Crystal record: WCr3N4 (P2/m)

WCr3N4 was modelled from WMo3N4 (P2/m; itself made from MoN by substitution) by replacing Mo by Cr.

Method
Structure relaxed by PBEsol in the program VASP. Also run on that structure: r2SCAN+rVV10 (VASP). Relaxed separately: the machine-learned potential PET-OMat-S.

Computing times, on virtual CPUs of a shared server
Method | k-points | One run
PBEsol (VASP) | 8×13×7 | 4 min on 2 CPUs
r2SCAN+rVV10 (VASP) | 8×13×7 | 3.6 min on 6 CPUs
PET-OMat-S | n/a | under 1 s on 1 CPU
One run is the wall time to compute the 8-atom cell from scratch, at fixed geometry with those k-points, plus any analysis of its bands, orbitals and charges, which differs between methods.

A machine-learned potential finds that this structure, once disturbed, distorts and gains at least 17 meV per atom. The properties listed below are for a state without spin. A further run found that under PBEsol a magnetic state lies lower, so the missing moment comes from the set-up and isn't that functional's prediction. The density of states is a broadened average over interpolated bands, and can be 20% or more from the value at the Fermi level itself.

Structure
The crystal is monoclinic, P2/m (No. 10), with a = 4.706 Å, b = 2.730 Å, c = 5.264 Å, β = 90.0°. Its sites are N 2m (0.671, 0, 0.238), 2n (0.161, 1/2, 0.243); Cr 1a (0, 0, 0), 1c (0, 0, 1/2), 1e (1/2, 1/2, 0); W 1h (1/2, 1/2, 1/2).

Properties
Method | Formation energy (eV/atom) | Volume per atom (Å³) | Bulk modulus (GPa) | Density of states at E_F (states/eV per atom)
PBEsol | −0.637 | 8.45 | n/a | 0.68
PET-OMat-S | −0.482 | 8.79 | 281 | n/a
r2SCAN+rVV10 | n/a | n/a | n/a | 0.62

It has no band gap in PBEsol, and the states at the Fermi level are mainly Cr d.

Stability
At 0 K, PET-OMat-S finds it unstable, with imaginary vibration at the zone centre (down to 193i cm⁻¹).